Tetragonal Ba2Hf2N3Cl3 from first principles

Ba2Hf2N3Cl3 was modelled from Ba2Zr2N3F3 (Pm; itself made from PbTiO3 by substitution) by replacing Zr by Hf, then replacing F by Cl.

How was it computed?
VASP relaxed the cell in PBE, with PBE PAW potentials (N, Cl, Ba_sv, Hf_pv), a 520 eV cutoff, Gaussian smearing of 0.02 eV. That geometry also served for the hybrid HSE06@PBE (GPAW). A copy was also relaxed with the machine-learned potential PET-MAD-S 1.6.

Computing times, on virtual CPUs of a shared server
Method | k-points | One run
PBE (VASP) | 5×5×3 | not given
LAK (VASP) | 5×5×3 | not given
HSE06@PBE (GPAW) | 3×3×2 | 1.9 min on 4 CPUs
PET-MAD-S 1.6 | n/a | under 1 s on 1 CPU
One run is the wall time to compute the 10-atom cell from scratch, at fixed geometry with those k-points, plus any analysis of its bands, orbitals and charges, which differs between methods.

An atom moved by 0.8 Å as the cell relaxed, so its bonds may not be those that it was built with. The cell's proportions changed by 23% as it relaxed. A machine-learned potential finds that this structure, once disturbed, distorts and gains at least 129 meV per atom.

What does the calculation predict?
Band gap (eV): PBE gives 0.28, HSE06@PBE gives 1.44
Formation energy (eV/atom): PBE gives −1.365, PET-MAD-S 1.6 gives −1.653
Volume per atom (Å³): PBE gives 21.38, PET-MAD-S 1.6 gives 21.09

The PBE gap is so narrow that the bands may be crossed or inverted.

What is known of its stability?
At 0 K, PET-MAD-S 1.6 finds it unstable, with imaginary vibration at the zone centre (down to 106i cm⁻¹).

Where are the atoms?
data_Ba2Hf2N3Cl3
_symmetry_space_group_name_H-M 'P-4m2'
_symmetry_Int_Tables_number 115
_cell_length_a 4.374
_cell_length_b 4.374
_cell_length_c 11.176
_cell_angle_alpha 90
_cell_angle_beta 90
_cell_angle_gamma 90
loop_
_atom_site_label
_atom_site_fract_x
_atom_site_fract_y
_atom_site_fract_z
N1 0 0.5 0.3082
N2 0 0 0.5
Cl1 0 0 0
Cl2 0.5 0 0.2125
Hf1 0 0 0.3216
Ba1 0.5 0.5 0
Ba2 0.5 0.5 0.5